Crystal record: FePdNi (P-6m2)

This crystal was modelled from FePdNi (C2/m) by relaxing it anew from a structure of space group P3m1.

r2SCAN: meta-GGA DFT (our DFT code), gave the structure
HISS: hybrid DFT (our DFT code), relaxed for itself
PBEsol: plane-wave DFT (our DFT code), relaxed for itself

Computing times, on virtual CPUs of a shared AMD EPYC server
Method | k-points | One run
r2SCAN (our DFT code) | 10×10×14 | 57 s on 1 CPU
PBEsol (our DFT code) | 10×10×14 | 32 s on 1 CPU
mBEEF (VASP) | 10×10×14 | not given
r2SCAN+rVV10 (VASP) | 10×10×14 | not given
HISS (our DFT code) | 8×8×11 | 44 s on 4 CPUs
RPA@PBEsol (VASP) | n/a | not given
PBEsol+DMFT (w2dynamics) | 12×10×10 | not given
One run is the wall time to compute the 3-atom cell from scratch, at fixed geometry with those k-points, plus any analysis of its bands, orbitals and charges, which differs between methods. The RPA's time for a cell covers about twenty starts of its program, on the primitive cell and several k-meshes, which count as one run. DMFT's k-points and times are for primitive cells, which can have fewer atoms, and one run covers its bands and all the iterations of its loop.

The cell relaxed into a higher symmetry, space group 187. r2SCAN tends to overstate a metal's moments. HISS tends to make a metal's bands too wide and its moments too large, so a GGA is often nearer to measurement. HISS is a doubly range-separated hybrid on PBE, with exact exchange only at middle range. The density of states is a broadened average over interpolated bands, and can be 20% or more from the value at the Fermi level itself. Bulk FePdNi (P3m1) was computed with parallel spins. At its relaxed geometry under PBEsol, the lower of two antiparallel starts ends about 70 meV per magnetic atom higher, and no other order was tried.

The crystal is hexagonal (P-6m2). Its primitive cell in extended XYZ format, in Å:
3
Lattice="4.1136 0 0 -2.0568 3.5625 0 0 0 2.5959" pbc="T T T"
Fe 0 0 0.112
Ni 0 2.375 0.112
Pd 2.057 1.187 1.41

At 0 K, PBEsol finds no imaginary vibration at the zone centre, though the machine-learned potential MACE-MPA-0 finds it unstable, with imaginary vibration at the zone centre (down to 45i cm⁻¹). In r2SCAN another structure, of space group C2/m, lies 66 meV/atom lower. The RPA's numerical error is about 5 meV per atom in a crystal with a clear gap and 15 in one without (40 in a magnetic metal), or at times three times that, so it doesn't resolve smaller differences. Its formation energies count from magnetic elements whose own energies can be 0.1 to 0.2 eV per atom off. In RPA@PBEsol (VASP), at the r2SCAN geometry and so with some strain energy, this crystal's formation energy from the elements is −0.066 eV/atom, and another structure, of space group C2/m, lies 75 meV/atom lower.

Property | r2SCAN | HISS | PBEsol
Formation energy (eV/atom) | −0.022 | n/a | 0.026
Spin moment per atom (μB) | 1.34 | 1.46 | 1.26
Volume per atom (Å³) | 12.68 | 13.38 | 12.34
Bulk modulus (GPa) | 188 | n/a | 202
Density of states at E_F (states/eV per atom) | 0.76 | 0.20 | 0.81

It has no band gap in r2SCAN, and the states at the Fermi level are mainly Ni d and Fe d. It has none in HISS either. The hybrid HSE06 in our DFT code has no result, as its electronic state failed the program's own checks. Dynamical mean-field theory (PBEsol+DMFT in w2dynamics; U = 6.6 eV and J = 0.82 eV on Fe d; U = 8.5 eV and J = 0.93 eV on Ni d; U = 5.1 eV and J = 0.7 eV on Pd d) describes the paramagnet at 600 K. Such results depend on U and J. The paramagnet is a bad metal, in which d electrons of Fe scatter too strongly to form quasiparticles, so it has no mass enhancement. It has unscreened d moments of up to 2.7 μB.